Hexagonal CaPdSb from first principles

This crystal was built from SrPdSb (P63/mmc) by replacing Sr by Ca.

How was it computed?
Our DFT code relaxed the cell in r2SCAN, with our DFT code's soft PAW datasets, plane waves to 500 eV, Gaussian smearing of 0.1 eV. A copy was also relaxed with the hybrid HSE06 (our DFT code), PBEsol (VASP) and the machine-learned potential PET-OMat-S.

Computing times, on virtual CPUs of a shared Intel Xeon server
Method | k-points | One run
r2SCAN (our DFT code) | 9×9×4 | 3.2 min on 1 CPU
r2SCAN (GPAW) | 9×9×4 | not given
PBEsol (VASP) | 9×9×4 | not given
MS1 (VASP) | 9×9×4 | not given
r2SCAN+SOC (our DFT code) | 9×9×4 | 2.1 min on 1 CPU
HSE06 (our DFT code) | 7×7×3 | 4.7 min on 2 CPUs
PET-OMat-S | n/a | 1.2 s on 1 CPU
One run is the wall time to compute the 6-atom cell from scratch, at fixed geometry with those k-points, plus any analysis of its bands, orbitals and charges, which differs between methods.

A machine-learned potential finds that this structure, once disturbed, distorts and gains at least 65 meV per atom. HSE06 tends to make a metal's bands too wide and its moments too large, so a GGA is often nearer to measurement. The density of states is a broadened average over interpolated bands, and can be 20% or more from the value at the Fermi level itself.

Where are the atoms?
The crystal is hexagonal (P63/mmc). Its primitive cell in fractional coordinates:
a, b, c = 4.505, 4.505, 8.372 Å; α, β, γ = 90°, 90°, 120°
Ca 0 0 0
Ca 0 0 0.5
Pd 0.3333 0.6667 0.25
Pd 0.6667 0.3333 0.75
Sb 0.3333 0.6667 0.75
Sb 0.6667 0.3333 0.25

What does the calculation predict?
Property | Method and value
Formation energy (eV/atom) | r2SCAN gives −0.950, HSE06 gives −0.989, PBEsol gives −0.856, PET-OMat-S gives −0.860
Volume per atom (Å³) | r2SCAN gives 24.53, HSE06 gives 25.17, PBEsol gives 23.68, PET-OMat-S gives 24.91
Bulk modulus (GPa) | PET-OMat-S gives 51
Density of states at E_F (states/eV per atom) | r2SCAN gives 0.85, HSE06 gives 0.65, PBEsol gives 0.87

It has no band gap in r2SCAN, and the states at the Fermi level are mainly Sb p and Pd d. It has none in HSE06 either.

What is known of its stability?
At 0 K, HSE06 finds no imaginary vibration at the zone centre, though PET-OMat-S finds a vibration that is very soft or unstable.